In7NAs6 (R3m)

This crystal was modelled from In7NP6 (R3m; itself made from InP by substitution) by replacing P by As.

Method
r2SCAN: meta-GGA DFT, gave the structure
PBEsol: plane-wave DFT, relaxed for itself

Computing times, on virtual CPUs of a shared AMD EPYC server
Method | k-points | One run
r2SCAN | 8×8×8 | 2.9 min on 4 CPUs
PBEsol | 8×8×8 | 3.1 min on 2 CPUs
HSE06 | 8×8×8 | 3.2 min on 16 CPUs
One run is the wall time to compute the 14-atom cell from scratch, at fixed geometry with those k-points, plus any analysis of its bands, orbitals and charges, which differs between methods.

The hardness isn't simulated, but is estimated as 0.151 times the shear modulus, by Teter's empirical rule. In tests on known covalent crystals, that was typically within 20% of the measured hardness, and at times 50% off. It leaves out the hardening of real samples by alloying, dopants and other defects.

Structure
The crystal is trigonal (R3m). Its primitive cell in POSCAR format:
In7NAs6
1.0
2.1091 3.653 0
-2.1091 3.653 0
0 -2.4354 24.1261
N As In
1 6 7
Direct
0.1073 0.1073 0.3218
0.9653 0.9653 0.896
0.2492 0.2492 0.7477
0.5332 0.5332 0.5995
0.8171 0.8171 0.4513
0.3973 0.3973 0.192
0.6814 0.6814 0.0442
0.0018 0.0018 0.0053
0.2856 0.2856 0.8569
0.5695 0.5695 0.7085
0.8534 0.8534 0.5601
0.1372 0.1372 0.4115
0.4339 0.4339 0.3016
0.7179 0.7179 0.1536

Stability
At 0 K, r2SCAN finds no imaginary vibration at the zone centre, though the machine-learned potential SevenNet-l3i5 finds it unstable, with imaginary vibration in a supercell of 56 atoms (down to 63i cm⁻¹).

Properties
Formation energy (eV/atom): r2SCAN gives −0.236, PBEsol gives −0.061
Volume per atom (Å³): r2SCAN gives 26.55, PBEsol gives 26.27
Bulk modulus (GPa): PBEsol gives 59
Vickers hardness estimate (GPa): PBEsol gives 3.6

It has no band gap in r2SCAN. It has none in HSE06 either. The hybrid PBE0 in a DFT program has no result, as its electronic state failed the program's own checks.